Relaxed structures: InCoTiSe3

One point defect at a time was put into InCoTiSe3: In vacancy; Co interstitial; In interstitial. The perfect cell has 36 atoms. Its lattice was held, and the atoms relaxed.

InCoTiSe3 (P21/m), spin-polarized, relaxed in PBEsol:
{"group": "P2_1/m", "cell": {"a": 8.327, "b": 3.553, "c": 9.15, "beta": 112.7}, "sites": [["Co", "2e", 0.0836, 0.25, 0.1023], ["In", "2e", 0.2405, 0.25, 0.7415], ["Se", "2e", 0.0969, 0.25, 0.363], ["Se", "2e", 0.2203, 0.75, 0.0337], ["Se", "2e", 0.4633, 0.75, 0.6376], ["Ti", "2e", 0.2958, 0.75, 0.3277]]}

A neutral In vacancy in InCoTiSe3 (P21/m), 36-atom cell, spin-polarized, relaxed in PBEsol:
35
Lattice="-8.3266 0 -0.0769 3.6093 0 -8.4083 0 -10.6578 0" pbc="T T T"
Se -3.017 -9.77 -8.199
Se -3.017 -6.216 -8.199
Se -3.025 -2.664 -8.211
Co -4.377 -7.993 -7.612
Co -4.387 -4.444 -7.622
Co -4.387 -0.885 -7.622
In 0.719 -9.755 -6.204
In 0.719 -6.232 -6.204
In 0.706 -2.664 -6.242
Ti -3.419 -9.776 -5.691
Ti -3.419 -6.211 -5.691
Ti -3.42 -2.664 -5.704
Se -5.182 -7.993 -5.418
Se -1.544 -7.993 -5.396
Se -5.206 -4.438 -5.426
Se -1.537 -4.433 -5.431
Se -5.206 -0.891 -5.426
Se -1.537 -0.896 -5.431
Se -3.175 -9.757 -3.076
Se 0.478 -9.777 -3.052
Se -3.175 -6.23 -3.076
Se 0.478 -6.21 -3.052
Se -3.207 -2.664 -3.084
Se 0.485 -2.664 -3.054
Ti -1.3 -7.993 -2.774
Ti -1.312 -4.453 -2.815
Ti -1.312 -0.875 -2.815
In -5.406 -4.595 -2.254
In -5.406 -0.734 -2.254
Co -0.34 -9.765 -0.862
Co -0.34 -6.221 -0.862
Co -0.344 -2.664 -0.874
Se -1.701 -7.993 -0.271
Se -1.705 -4.44 -0.298
Se -1.705 -0.889 -0.298

A neutral Co interstitial in InCoTiSe3 (P21/m), 36-atom cell, spin-polarized, relaxed in PBEsol:
37
Lattice="-8.3266 0 -0.0769 3.6093 0 -8.4083 0 -10.6578 0" pbc="T T T"
Se -2.909 -9.741 -8.232
Se -2.909 -6.245 -8.232
Se -2.863 -2.664 -8.222
Co -4.328 -7.993 -7.651
Co -4.257 -4.466 -7.663
Co -4.257 -0.863 -7.663
Co 2.452 -2.664 -7.023
In -0.109 -2.664 -6.796
In 0.695 -9.76 -6.336
In 0.695 -6.227 -6.336
Ti -3.408 -9.747 -5.765
Ti -3.408 -6.24 -5.765
Ti -3.478 -2.664 -5.767
Se -5.2 -7.993 -5.477
Se -1.532 -7.993 -5.455
Se -5.284 -4.427 -5.538
Se -5.284 -0.902 -5.538
Se -1.557 -4.477 -5.376
Se -1.557 -0.851 -5.376
Se -3.122 -9.789 -3.144
Se 0.534 -9.77 -3.117
Se -3.122 -6.198 -3.144
Se 0.534 -6.217 -3.117
Se -3.131 -2.664 -3.126
Se 0.555 -2.664 -3.127
Ti -1.241 -7.993 -2.831
Ti -1.219 -4.417 -2.775
Ti -1.219 -0.912 -2.775
In -5.347 -7.993 -2.311
In -5.371 -4.441 -2.3
In -5.371 -0.888 -2.3
Co -0.239 -9.761 -0.913
Co -0.239 -6.225 -0.913
Co -0.252 -2.664 -0.931
Se -1.631 -7.993 -0.353
Se -1.626 -4.459 -0.308
Se -1.626 -0.87 -0.308

A neutral In interstitial in InCoTiSe3 (P21/m), 36-atom cell, spin-polarized, relaxed in PBEsol:
37
Lattice="-8.3266 0 -0.0769 3.6093 0 -8.4083 0 -10.6578 0" pbc="T T T"
Se -2.972 -9.77 -8.191
Se -2.972 -6.217 -8.191
Se -3.211 -2.664 -8.176
Co -4.372 -7.993 -7.628
Co -4.43 -4.516 -7.609
Co -4.43 -0.812 -7.609
In 0.675 -9.758 -6.298
In 0.675 -6.229 -6.298
In 0.813 -2.664 -5.843
Ti -3.415 -9.749 -5.722
Ti -3.415 -6.237 -5.722
Ti -3.447 -2.664 -5.709
Se -5.209 -7.993 -5.431
Se -1.538 -7.993 -5.414
Se -5.207 -4.459 -5.401
Se -1.549 -4.436 -5.429
Se -5.207 -0.87 -5.401
Se -1.549 -0.893 -5.429
Se -3.155 -9.763 -3.105
Se 0.53 -9.763 -3.116
Se -3.155 -6.223 -3.105
Se 0.53 -6.224 -3.116
Se -3.118 -2.664 -3.112
Se 0.503 -2.664 -2.976
Ti -1.273 -7.993 -2.802
Ti -1.273 -4.478 -2.803
Ti -1.273 -0.851 -2.803
In -5.461 -4.542 -2.331
In -5.461 -0.787 -2.331
In -5.37 -7.993 -2.193
Co -0.273 -9.716 -0.916
Co -0.273 -6.271 -0.916
Co -0.481 -2.664 -0.843
Se -1.701 -7.993 -0.33
Se -1.706 -4.557 -0.326
Se -1.706 -0.772 -0.326
In -3.963 -2.664 -0.21
